Relaxed structures: BeCdSn2As4

In BeCdSn2As4, a fraction x of the Sn atoms was replaced by Pb. Every composition used one cell of 8 atoms with 2 of these sites, and the atoms and the lattice relaxed.

BeCdSn2As4 (I-42m), relaxed in PBEsol (Quantum ESPRESSO):
{"group": "I-42m", "cell": {"a": 5.879, "c": 11.408}, "sites": [["As", "8i", 0.2241, 0.2241, 0.89], ["Be", "2a", 0, 0, 0], ["Cd", "2b", 0, 0, 0.5], ["Sn", "4d", 0, 0.5, 0.25]]}

BeCdSn2As4 (I-42m), relaxed in TPSS (VASP):
{"group": "I-42m", "cell": {"a": 5.948, "c": 11.546}, "sites": [["As", "8i", 0.2238, 0.2238, 0.8891], ["Be", "2a", 0, 0, 0], ["Cd", "2b", 0, 0, 0.5], ["Sn", "4d", 0, 0.5, 0.25]]}

BeCdSnPbAs4 (I-4), relaxed in PBEsol (Quantum ESPRESSO):
{"group": "I-4", "cell": {"a": 5.947, "c": 11.441}, "sites": [["As", "8g", 0.2174, 0.7692, 0.107], ["Be", "2a", 0, 0, 0], ["Cd", "2b", 0, 0, 0.5], ["Pb", "2d", 0, 0.5, 0.75], ["Sn", "2c", 0, 0.5, 0.25]]}

BeCdSnPbAs4 (I-4), relaxed in TPSS (VASP):
{"group": "I-4", "cell": {"a": 6.027, "c": 11.58}, "sites": [["As", "8g", 0.216, 0.7687, 0.1076], ["Be", "2a", 0, 0, 0], ["Cd", "2b", 0, 0, 0.5], ["Pb", "2d", 0, 0.5, 0.75], ["Sn", "2c", 0, 0.5, 0.25]]}

BeCdPb2As4 (I-42m), relaxed in PBEsol (Quantum ESPRESSO):
{"group": "I-42m", "cell": {"a": 6.008, "c": 11.507}, "sites": [["As", "8i", 0.224, 0.224, 0.8959], ["Be", "2a", 0, 0, 0], ["Cd", "2b", 0, 0, 0.5], ["Pb", "4d", 0, 0.5, 0.25]]}

BeCdPb2As4 (I-42m), relaxed in TPSS (VASP):
{"group": "I-42m", "cell": {"a": 6.098, "c": 11.655}, "sites": [["As", "8i", 0.2235, 0.2235, 0.8958], ["Be", "2a", 0, 0, 0], ["Cd", "2b", 0, 0, 0.5], ["Pb", "4d", 0, 0.5, 0.25]]}
